Relaxed structures: Ga2Ti2O7

Films of Ga2Ti2O7 with (010) faces were cut to different thicknesses. Each has the bulk's composition, and bare surfaces. Indices refer to the conventional cell of the ordered crystal (P21/c). The in-plane lattice was held at the bulk's, and all atoms relaxed.

Ga2Ti2O7 (P21/c), relaxed in r2SCAN:
{"group": "P2_1/c", "cell": {"a": 5.207, "b": 9.81, "c": 5.452, "beta": 98.54}, "sites": [["Ga", "4e", 0.3331, 0.6869, 0.1553], ["O", "2a", 0, 0, 0], ["O", "4e", 0.0966, 0.7239, 0.8455], ["O", "4e", 0.3092, 0.5009, 0.1467], ["O", "4e", 0.4307, 0.2172, 0.0249], ["Ti", "4e", 0.1672, 0.1169, 0.8273]]}

Ga2Ti2O7 (P21/c), relaxed in r2SCAN+D3(BJ)-ATM:
{"group": "P2_1/c", "cell": {"a": 5.195, "b": 9.771, "c": 5.419, "beta": 98.03}, "sites": [["Ga", "4e", 0.3355, 0.6856, 0.1528], ["O", "2a", 0, 0, 0], ["O", "4e", 0.0987, 0.7248, 0.8458], ["O", "4e", 0.3102, 0.0008, 0.6451], ["O", "4e", 0.4274, 0.218, 0.0302], ["Ti", "4e", 0.1664, 0.1187, 0.8272]]}

The (010) surface of Ga2Ti2O7 (P21/c), 4.9 Å film, relaxed in HSE06:
11
Lattice="5.5066 -0.0891 0 -0.8037 5.1466 0 0 0 17.3901" pbc="T T F"
O 1.915 0.644 6.77
O 4.281 3.128 6.787
Ga 2.845 2.125 7.399
Ti 0.113 4.363 7.388
O 1.446 3.28 8.125
O 0 0 8.695
O 3.257 1.778 9.266
Ti 4.59 0.694 10.002
Ga 1.857 2.932 9.992
O 0.422 1.929 10.604
O 2.788 4.413 10.62

The (010) surface of Ga2Ti2O7 (P21/c), 4.9 Å film, relaxed in PBEsol:
11
Lattice="5.4384 -0.0001 0 -0.7102 5.1522 0 0 0 17.3901" pbc="T T F"
O 1.911 0.688 6.767
O 4.27 3.212 6.779
Ga 2.861 2.164 7.388
Ti 0.174 4.394 7.352
O 1.471 3.32 8.125
O 0 0 8.695
O 3.257 1.832 9.265
Ti 4.555 0.758 10.038
Ga 1.867 2.988 10.003
O 0.458 1.94 10.611
O 2.817 4.464 10.623

The (010) surface of Ga2Ti2O7 (P21/c), 4.9 Å film, relaxed in r2SCAN:
11
Lattice="5.4533 -0.0348 0 -0.745 5.1541 0 0 0 17.3901" pbc="T T F"
O 1.918 0.675 6.762
O 4.264 3.174 6.777
Ga 2.851 2.148 7.393
Ti 0.152 4.385 7.361
O 1.463 3.305 8.125
O 0 0 8.695
O 3.246 1.814 9.265
Ti 4.556 0.735 10.029
Ga 1.858 2.971 9.997
O 0.444 1.946 10.613
O 2.791 4.445 10.628

The (010) surface of Ga2Ti2O7 (P21/c), 4.9 Å film, relaxed in r2SCAN+D3(BJ)-ATM:
11
Lattice="5.4198 -0.0089 0 -0.716 5.1447 0 0 0 17.3901" pbc="T T F"
O 1.913 0.684 6.759
O 4.252 3.19 6.773
Ga 2.849 2.154 7.391
Ti 0.169 4.385 7.35
O 1.467 3.31 8.126
O 0 0 8.695
O 3.236 1.826 9.264
Ti 4.534 0.751 10.04
Ga 1.855 2.982 9.999
O 0.451 1.945 10.617
O 2.791 4.452 10.631

The (010) surface of Ga2Ti2O7 (P21/c), 9.8 Å film, relaxed in HSE06:
22
Lattice="5.5066 -0.0891 0 -0.8037 5.1466 0 0 0 22.2821" pbc="T T F"
O 2.151 0.447 6.732
O 4.48 3.023 6.697
Ga 3.573 1.512 7.255
Ti -0.008 4.499 7.407
O 4.974 0.439 8.143
O 0.728 3.764 8.784
O 3.135 1.828 9.081
Ga 1.879 2.926 9.903
Ti 4.428 0.772 9.996
O 3.035 4.329 10.433
O 0.645 1.659 10.687
O 3.399 1.615 11.595
O 0.282 4.373 11.849
Ti 1.675 0.816 12.286
Ga 4.632 2.881 12.38
O 0.382 1.873 13.201
O 3.482 3.72 13.498
O 2.221 0.484 14.139
Ti 2.745 4.454 14.875
Ga 0.82 1.556 15.027
O 4.905 0.402 15.55
O 1.727 3.068 15.585

The (010) surface of Ga2Ti2O7 (P21/c), 9.8 Å film, relaxed in PBEsol:
22
Lattice="5.4384 -0.0001 0 -0.7102 5.1522 0 0 0 22.2821" pbc="T T F"
O 2.106 0.516 6.758
O 4.495 3.091 6.82
Ga 3.486 1.619 7.323
Ti 0.11 4.499 7.471
O 4.882 0.481 8.188
O 0.923 3.873 8.865
O 3.027 1.861 9.156
Ti 4.37 0.798 9.988
Ga 1.901 3.046 10.183
O 3.338 4.271 10.619
O 0.442 1.705 10.689
O 3.161 1.705 11.593
O 0.619 4.271 11.663
Ga 4.62 3.046 12.099
Ti 1.651 0.798 12.294
O 0.308 1.862 13.126
O 3.643 3.873 13.417
O 2.162 0.481 14.094
Ti 2.829 4.499 14.811
Ga 0.767 1.619 14.959
O 4.825 0.516 15.525
O 1.775 3.091 15.462

The (010) surface of Ga2Ti2O7 (P21/c), 9.8 Å film, relaxed in r2SCAN:
22
Lattice="5.4533 -0.0348 0 -0.745 5.1541 0 0 0 22.2821" pbc="T T F"
O 2.135 0.478 6.726
O 4.465 3.065 6.728
Ga 3.524 1.57 7.268
Ti 0.054 4.5 7.413
O 4.92 0.48 8.146
O 0.8 3.814 8.821
O 3.082 1.854 9.096
Ti 4.402 0.799 9.989
Ga 1.892 2.979 10.01
O 3.132 4.328 10.504
O 0.587 1.694 10.694
O 3.313 1.677 11.589
O 0.405 4.346 11.778
Ti 1.676 0.816 12.293
Ga 4.619 2.961 12.273
O 0.355 1.872 13.186
O 3.527 3.797 13.461
O 2.194 0.498 14.136
Ti 2.781 4.483 14.869
Ga 0.798 1.588 15.014
O 4.862 0.46 15.556
O 1.738 3.082 15.554

The (010) surface of Ga2Ti2O7 (P21/c), 9.8 Å film, relaxed in r2SCAN+D3(BJ)-ATM:
22
Lattice="5.4198 -0.0089 0 -0.716 5.1447 0 0 0 22.2821" pbc="T T F"
O 2.116 0.496 6.732
O 4.46 3.078 6.769
Ga 3.489 1.598 7.292
Ti 0.091 4.49 7.436
O 4.881 0.492 8.162
O 0.862 3.844 8.847
O 3.035 1.857 9.117
Ti 4.369 0.804 9.986
Ga 1.894 3.006 10.094
O 3.22 4.3 10.557
O 0.519 1.706 10.696
O 3.229 1.701 11.587
O 0.51 4.305 11.725
Ga 4.604 3.002 12.188
Ti 1.659 0.809 12.297
O 0.326 1.861 13.165
O 3.572 3.839 13.435
O 2.171 0.496 14.12
Ti 2.801 4.486 14.846
Ga 0.78 1.602 14.991
O 1.75 3.082 15.513
O 4.826 0.492 15.55

The (010) surface of Ga2Ti2O7 (P21/c), 14.7 Å film, relaxed in HSE06:
33
Lattice="5.5066 -0.0891 0 -0.8037 5.1466 0 0 0 27.174" pbc="T T F"
O 4.98 2.536 6.661
O 1.882 5.063 6.711
Ga 4.034 1.057 7.215
Ti 0.511 3.986 7.39
O 0.037 0.072 8.083
O 1.161 3.243 8.815
O 3.609 1.376 9.047
Ti 4.884 0.513 9.795
Ga 1.548 3.295 10.586
O 3.225 4.262 10.633
O -0.017 1.929 11.03
O 0.3 4.554 11.273
O 2.546 2.13 11.726
Ga 4.27 3.102 11.746
Ti 1.55 0.777 12.528
O 4.298 3.641 13.482
O 2.753 -0.045 13.587
O 0.405 1.416 13.692
Ti 3.153 4.28 14.646
Ga 0.433 1.955 15.428
O 2.157 2.928 15.448
O 4.403 0.504 15.901
O 4.72 3.128 16.144
O 1.478 0.795 16.541
Ga 3.155 1.762 16.588
Ti -0.181 4.545 17.38
O 1.094 3.681 18.128
O 3.542 1.815 18.359
O 4.666 4.986 19.091
Ti 4.191 1.071 19.784
Ga 0.669 4 19.959
O 2.821 -0.005 20.463
O -0.277 2.521 20.513

The (010) surface of Ga2Ti2O7 (P21/c), 14.7 Å film, relaxed in PBEsol:
33
Lattice="5.4384 -0.0001 0 -0.7102 5.1522 0 0 0 27.174" pbc="T T F"
O 2.629 0.006 6.736
O 4.916 2.652 6.693
Ga 3.957 1.176 7.253
Ti 0.565 4.018 7.383
O 0.022 0.09 8.112
O 1.232 3.269 8.797
O 3.536 1.488 9.095
Ti 4.825 0.596 9.829
Ga 1.61 3.313 10.572
O 3.24 4.347 10.659
O 0.07 1.94 11.024
O 0.356 4.578 11.257
O 2.601 2.181 11.754
Ga 4.297 3.197 11.782
Ti 1.542 0.818 12.491
O 4.364 3.726 13.523
O 2.719 0 13.587
O 0.364 1.426 13.651
Ti 3.186 4.335 14.683
Ga 0.431 1.955 15.392
O 2.128 2.971 15.42
O 4.373 0.574 15.917
O 4.658 3.212 16.15
O 1.488 0.805 16.515
Ga 3.118 1.839 16.602
Ti -0.096 4.556 17.345
O 1.193 3.664 18.079
O 3.496 1.883 18.377
O 4.706 5.062 19.062
Ti 4.163 1.134 19.791
Ga 0.771 3.976 19.921
O 2.099 5.146 20.438
O -0.188 2.5 20.482

The (010) surface of Ga2Ti2O7 (P21/c), 14.7 Å film, relaxed in r2SCAN:
33
Lattice="5.4533 -0.0348 0 -0.745 5.1541 0 0 0 27.174" pbc="T T F"
O 4.922 2.606 6.675
O 1.905 5.126 6.727
Ga 3.974 1.134 7.243
Ti 0.541 4.005 7.385
O 0.024 0.084 8.099
O 1.203 3.243 8.805
O 3.555 1.454 9.078
Ti 4.841 0.567 9.822
Ga 1.579 3.309 10.576
O 3.221 4.319 10.653
O 0.035 1.946 11.036
O 0.331 4.581 11.245
O 2.571 2.172 11.753
Ga 4.272 3.166 11.768
Ti 1.532 0.803 12.506
O 4.351 3.706 13.499
O 2.727 -0.017 13.587
O 0.358 1.413 13.675
Ti 3.177 4.316 14.668
Ga 0.437 1.954 15.406
O 2.137 2.947 15.421
O 4.377 0.539 15.929
O 4.673 3.173 16.138
O 1.488 0.8 16.521
Ga 3.129 1.81 16.598
Ti -0.132 4.552 17.352
O 1.153 3.665 18.096
O 3.506 1.876 18.369
O 4.684 5.035 19.075
Ti 4.167 1.115 19.789
Ga 0.734 3.985 19.931
O 2.803 -0.007 20.447
O -0.214 2.514 20.499

The (010) surface of Ga2Ti2O7 (P21/c), 14.7 Å film, relaxed in r2SCAN+D3(BJ)-ATM:
33
Lattice="5.4198 -0.0089 0 -0.716 5.1447 0 0 0 27.174" pbc="T T F"
O 4.891 2.619 6.691
O 1.912 5.125 6.745
Ga 3.941 1.152 7.266
Ti 0.557 3.988 7.393
O 0.021 0.074 8.119
O 1.222 3.221 8.805
O 3.529 1.47 9.102
Ti 4.816 0.578 9.841
Ga 1.592 3.3 10.575
O 3.218 4.323 10.665
O 0.057 1.939 11.041
O 0.349 4.577 11.237
O 2.575 2.178 11.772
Ga 4.264 3.176 11.786
Ti 1.519 0.807 12.499
O 4.368 3.73 13.508
O 2.71 -0.004 13.587
O 0.336 1.405 13.666
Ti 3.185 4.328 14.675
Ga 0.439 1.96 15.388
O 2.129 2.958 15.402
O 4.355 0.559 15.937
O 4.646 3.197 16.133
O 1.485 0.812 16.509
Ga 3.111 1.836 16.599
Ti -0.113 4.558 17.333
O 1.175 3.666 18.072
O 3.481 1.915 18.369
O 4.682 5.062 19.055
Ti 4.147 1.148 19.781
Ga 0.762 3.984 19.908
O 2.791 0.011 20.429
O -0.188 2.517 20.483
